Relaxed structures: Cr2F5

In Cr2F5, the spins of the Cr atoms were started parallel, alternating in sign from one plane of Cr to the next, or absent. The atoms, the lattice and the sizes of the moments relaxed in each state.

Cr2F5 (C2/c), spins ferromagnetic, relaxed in PBE (GPAW):
{"group": "C2/c", "cell": {"a": 8.09, "b": 7.506, "c": 7.208, "beta": 121.29}, "sites": [["Cr", "4c", 0.25, 0.25, 0], ["Cr", "4d", 0.25, 0.25, 0.5], ["F", "4e", 0, 0.3153, 0.25], ["F", "8f", 0.1385, 0.2753, 0.6828], ["F", "8f", 0.1807, 0.0021, 0.459]]}

Cr2F5 (started in C2/c), spins alternating (001) planes, relaxed in PBE (GPAW):
{"group": "P-1", "cell": {"a": 5.537, "b": 5.537, "c": 7.207, "alpha": 108.95, "beta": 112.38, "gamma": 94.68}, "sites": [["Cr", "1b", 0, 0, 0.5], ["Cr", "1c", 0, 0.5, 0], ["Cr", "1d", 0.5, 0, 0], ["Cr", "1h", 0.5, 0.5, 0.5], ["F", "2i", 0.0628, 0.3129, 0.75], ["F", "2i", 0.2189, 0.8172, 0.0404], ["F", "2i", 0.2657, 0.8669, 0.6829], ["F", "2i", 0.2765, 0.1784, 0.4593], ["F", "2i", 0.3162, 0.4175, 0.1829]]}

Cr2F5 (started in C2/c), spins alternating (110) planes, relaxed in PBE (GPAW):
{"group": "P-1", "cell": {"a": 5.556, "b": 5.556, "c": 7.203, "alpha": 67.63, "beta": 67.61, "gamma": 85.66}, "sites": [["Cr", "1c", 0, 0.5, 0], ["Cr", "1d", 0.5, 0, 0], ["Cr", "1f", 0.5, 0, 0.5], ["Cr", "1g", 0, 0.5, 0.5], ["F", "2i", 0.1324, 0.5883, 0.1827], ["F", "2i", 0.1908, 0.196, 0.0341], ["F", "2i", 0.196, 0.1908, 0.5346], ["F", "2i", 0.3046, 0.6953, 0.7499], ["F", "2i", 0.4112, 0.8681, 0.3173]]}

Cr2F5 (C2/c), no spin, relaxed in PBE (GPAW):
{"group": "C2/c", "cell": {"a": 7.29, "b": 7.448, "c": 7.138, "beta": 119.03}, "sites": [["Cr", "4a", 0, 0, 0], ["Cr", "4b", 0, 0.5, 0], ["F", "4e", 0, 0.4379, 0.75], ["F", "8f", 0.0086, 0.2476, 0.4664], ["F", "8f", 0.1879, 0.0178, 0.8433]]}
